Orthorhombic CdMg3O4 from first principles

CdMg3O4 was derived from CdZn3Te4 (Pmm2; itself made from ZnTe by substitution) by replacing Zn by Mg, then replacing Te by O.

The geometry is from HSE06 (VASP, 520 eV cutoff) under symmetry constraints. Single-point runs followed with mBJ (VASP). Values from r2SCAN (VASP) and the machine-learned potential MACE-MPA-0 follow a separate relaxation.

Computing times, on virtual CPUs of a shared Intel Xeon server
Method | k-points | One run
HSE06 (VASP) | 5×3×3 | 5.3 min on 2 CPUs
r2SCAN (VASP) | 7×4×5 | 1.7 min on 1 CPU
mBJ (VASP) | 7×4×5 | 1.7 min on 1 CPU
HLE17 (VASP) | 7×4×5 | 2 min on 1 CPU
HSE03 (VASP) | 4×2×3 | 2 min on 2 CPUs
HSE06+BSE (VASP) | 9×5×7 | 15 min on 16 CPUs
MACE-MPA-0 | n/a | under 1 s on 1 CPU
One run is the wall time to compute the 8-atom cell from scratch, at fixed geometry with those k-points, plus any analysis of its bands, orbitals and charges, which differs between methods. Semilocal runs correct the energies, forces and stresses of HSE06 (VASP) for a coarse k-mesh, and a single run's time leaves them out. The time of a method with +BSE in its name includes its semilocal bands and screening, but not the run whose gap it borrows.

Optical values are for the mean permittivity over polarisations, from direct transitions, broadened by 0.1 eV or more, and lack excitons, local fields and phonons. They have a k-mesh of their own (16×10×12), which can leave them a few per cent off. For HSE06 they come from its own bands, often on a coarser mesh. The onset of absorption is not the band gap. In tests on known crystals, it was typically 23% too low in PBEsol and 8% too low in r2SCAN, but 9% too high with the hybrid HSE06. In tests on transparent crystals, the index at 589 nm was typically 11% too high in PBEsol and 6% too high in r2SCAN, and 3 or 4% off with the hybrid HSE06. The HSE06 k-mesh is coarse, which can put its gap about 0.05 eV off.

The crystal is orthorhombic (Pmm2). Its primitive cell in POSCAR format:
CdMg3O4
1.0
3.2985 0 0
0 6.6695 0
0 0 4.6762
Mg Cd O
3 1 4
Direct
0 0.2392 0.4993
0 0.7608 0.4993
0.5 0 0.001
0.5 0.5 0.9917
0 0.5 0.3016
0 0 0.2405
0.5 0.2273 0.7332
0.5 0.7727 0.7332

Mg has 4 O at 1.97 to 2.00 Å; Cd has 4 O at 2.18 to 2.20 Å.

At 0 K, PBEsol in the program VASP finds no imaginary vibration at the zone centre.

Band gap (eV): HSE06 gives 3.29, r2SCAN gives 2.30, mBJ gives 3.59
Formation energy (eV/atom): HSE06 gives −2.287, r2SCAN gives −2.454, MACE-MPA-0 gives −2.330
Volume per atom (Å³): HSE06 gives 12.86, r2SCAN gives 12.82, MACE-MPA-0 gives 13.26
Onset of strong absorption (10 per μm), in eV: HSE06 gives 4.45, r2SCAN gives 3.49, mBJ gives 4.64
Reflectance at 589 nm (%): HSE06 gives 7.2, r2SCAN gives 9.7, mBJ gives 5.9
Refractive index at 589 nm: HSE06 gives 1.73, r2SCAN gives 1.91, mBJ gives 1.64

In HSE06 the gap is nearly direct; the conduction edge is mainly O s and Cd s. Excitons were added by the Bethe-Salpeter equation (HSE06+BSE, in VASP), on r2SCAN bands moved rigidly to the gap of HSE06. In tests, such excitons' binding energies lay 10 to 90% above those of published calculations. The ions are held still. In a polar crystal their screening weakens the real binding, at times severalfold if it is well under 1 eV. The equation's k-mesh and limited bands can put its refractive index 5% off, or 10% near the absorption edge. HSE06's gap is often 1 to 3 eV too narrow in a wide-gap crystal, and about 1 eV in a thin film, which puts the excitons too low by as much, and an index up to 15% too high. In HSE06+BSE, the lowest direct exciton's binding energy is 0.58 eV, the lowest bright exciton's energy is 2.73 eV and the mean refractive index at 589 nm is 2.02. The binding energy counts from the smallest direct gap, and that exciton is bright.